Crystal record: VHfCN (P4/mmm)

This crystal was built from TiHfCN (P4/mmm; itself made from HfC by substitution) by replacing Ti by V.

The geometry is from PBEsol (VASP, 520 eV cutoff) under symmetry constraints. Values from the machine-learned potential SevenNet-l3i5 follow a separate relaxation.

Computing times, on virtual CPUs of a shared server
Method | k-points | One run
PBEsol (VASP) | 12×12×8 | 2.7 min on 1 CPU
MS2 (VASP) | 12×12×8 | 5.9 min on 4 CPUs
SevenNet-l3i5 | n/a | under 1 s on 1 CPU
One run is the wall time to compute the 4-atom cell from scratch, at fixed geometry with those k-points, plus any analysis of its bands, orbitals and charges, which differs between methods.

A machine-learned potential finds that this structure, once disturbed, distorts and gains at least 13 meV per atom. The density of states is a broadened average over interpolated bands, and can be 20% or more from the value at the Fermi level itself. The formation energy's elemental references include diamond-cubic C. The Fermi velocity is from interpolated bands, which at times puts it 10 to 20% too low. The spins were started parallel, and another order may lie lower.

The crystal is tetragonal (P4/mmm). Its primitive cell in extended XYZ format, in Å:
4
Lattice="3.1228 0 0 0 3.1228 0 0 0 4.2809" pbc="T T T"
C 1.561 1.561 0
N 0 0 2.14
V 1.561 1.561 2.14
Hf 0 0 0

At 0 K, PBEsol finds no imaginary vibration at the zone centre, though SevenNet-l3i5 finds it unstable, with imaginary vibration at the zone centre (down to 124i cm⁻¹).

Property | PBEsol | SevenNet-l3i5
Formation energy (eV/atom) | −1.015 | −0.858
Spin moment per atom (μB) | 0.04 | n/a
Volume per atom (Å³) | 10.44 | 10.85
Bulk modulus (GPa) | 280 | 301
Density of states at E_F (states/eV per atom) | 0.61 | n/a
Shear modulus (GPa) | 189 | 155
Debye temperature from elasticity (K) | 651 | 597
Highest phonon at Γ (cm⁻¹) | 650 | 614
Mean Fermi velocity (10⁵ m/s) | 4.5 | n/a

It has no band gap in PBEsol, and the states at the Fermi level are mainly V d. With 16×16×11 k-points in place of 12×12×8, PBEsol gives a spin moment per atom of 0.00 μB.